Relaxed structures: YNiP

One point defect at a time was put into YNiP: Y-on-Ni antisite; Ni-on-Y antisite (site 1 of 2). The perfect cell has 36 atoms. Its lattice was held, and the atoms relaxed.

A neutral Y-on-Ni antisite in YNiP (P63/mmc), 36-atom cell, relaxed in r2SCAN:
{"group": "P31m", "cell": {"a": 6.704, "c": 15.582}, "sites": [["Ni", "1a", 0, 0, 0.644], ["Ni", "2b", "1/3", "2/3", 0.6199], ["Ni", "2b", "1/3", "2/3", 0.8774], ["Ni", "3c", 0, 0.3328, 0.371], ["Ni", "3c", 0, 0.3336, 0.1334], ["P", "1a", 0, 0, 0.1266], ["P", "1a", 0, 0, 0.377], ["P", "2b", "1/3", "2/3", 0.1268], ["P", "2b", "1/3", "2/3", 0.3767], ["P", "3c", 0, 0.3224, 0.6174], ["P", "3c", 0, 0.3538, 0.8903], ["Y", "1a", 0, 0, 0.8281], ["Y", "3c", 0, 0.6121, 0.7389], ["Y", "3c", 0, 0.6656, 0.252], ["Y", "3c", 0, 0.6661, 0.4962], ["Y", "3c", 0, 0.669, 0.0084]]}

A neutral Y-on-Ni antisite in YNiP (P63/mmc), 36-atom cell, relaxed in PBEsol:
{"group": "P31m", "cell": {"a": 6.674, "c": 15.318}, "sites": [["Ni", "1a", 0, 0, 0.6391], ["Ni", "2b", "1/3", "2/3", 0.6193], ["Ni", "2b", "1/3", "2/3", 0.8792], ["Ni", "3c", 0, 0.3328, 0.3709], ["Ni", "3c", 0, 0.3337, 0.1335], ["P", "1a", 0, 0, 0.1269], ["P", "1a", 0, 0, 0.3769], ["P", "2b", "1/3", "2/3", 0.1264], ["P", "2b", "1/3", "2/3", 0.377], ["P", "3c", 0, 0.3227, 0.6185], ["P", "3c", 0, 0.3512, 0.8903], ["Y", "1a", 0, 0, 0.8245], ["Y", "3c", 0, 0.6121, 0.7407], ["Y", "3c", 0, 0.6655, 0.2519], ["Y", "3c", 0, 0.6664, 0.4962], ["Y", "3c", 0, 0.6705, 0.0077]]}

A neutral Ni-on-Y antisite (site 1 of 2) in YNiP (P63/mmc), 36-atom cell, relaxed in r2SCAN:
36
Lattice="5.8062 -3.3522 0 -5.8062 -3.3522 0 0 0 -15.5821" pbc="T T T"
Ni -4.937 -3.349 -15.573
Y -1.949 -3.349 -15.573
Y 1.908 -3.349 -15.573
Ni -0.035 -4.543 -13.688
P -3.926 -2.289 -13.742
Ni -1.976 -1.157 -13.668
P -0.034 -2.281 -13.649
P 3.824 -2.272 -13.617
Ni 1.892 -1.159 -13.63
Y -0.033 -0.036 -11.751
Y -1.966 -3.388 -11.712
Y 1.894 -3.382 -11.709
Ni -0.033 -4.483 -9.763
Ni 3.836 -4.485 -9.769
Ni 1.905 -1.132 -9.763
P 1.901 -5.602 -9.739
P 3.842 -2.25 -9.718
P -0.033 -2.246 -9.724
Y -1.969 -3.349 -7.782
Y 1.904 -3.349 -7.782
Y 5.778 -3.349 -7.782
Ni -1.97 -5.565 -5.795
Ni 1.905 -5.566 -5.801
P -0.033 -4.452 -5.84
P -3.905 -4.448 -5.825
P 3.842 -4.448 -5.846
Ni -0.033 -2.215 -5.801
Y -1.966 -3.31 -3.852
Y 1.894 -3.316 -3.855
Y -0.033 -6.662 -3.813
Ni -1.976 -5.541 -1.897
Ni 1.892 -5.539 -1.934
P -0.034 -4.417 -1.915
P 3.824 -4.426 -1.947
Ni -0.035 -2.155 -1.876
P -3.926 -4.409 -1.822

A neutral Ni-on-Y antisite (site 1 of 2) in YNiP (P63/mmc), 36-atom cell, relaxed in PBEsol:
36
Lattice="5.7802 -3.3372 0 -5.7802 -3.3372 0 0 0 -15.3177" pbc="T T T"
Ni -5.059 -3.334 -15.309
Y -1.949 -3.334 -15.309
Y 1.897 -3.334 -15.309
Ni -0.035 -4.522 -13.495
P -3.907 -2.276 -13.518
Ni -1.953 -1.14 -13.476
P -0.03 -2.264 -13.424
P 3.812 -2.255 -13.395
Ni 1.887 -1.151 -13.426
Y -0.028 -0.029 -11.561
Y -1.953 -3.365 -11.522
Y 1.892 -3.368 -11.519
P 1.897 -5.576 -9.583
Ni -0.029 -4.46 -9.597
Ni 3.824 -4.463 -9.601
P -0.027 -2.234 -9.569
P 3.829 -2.238 -9.565
Ni 1.901 -1.126 -9.598
Y -1.955 -3.334 -7.65
Y 1.901 -3.334 -7.65
Y 5.757 -3.334 -7.65
Ni -1.956 -5.543 -5.699
Ni 1.901 -5.542 -5.702
P -3.883 -4.429 -5.717
P -0.027 -4.434 -5.731
P 3.829 -4.43 -5.735
Ni -0.029 -2.208 -5.703
Y -1.953 -3.303 -3.778
Y 1.892 -3.3 -3.781
Y -0.028 -6.639 -3.739
Ni 1.887 -5.517 -1.874
P -0.03 -4.404 -1.876
P 3.812 -4.413 -1.905
Ni -1.953 -5.528 -1.824
P -3.907 -4.392 -1.782
Ni -0.035 -2.146 -1.805
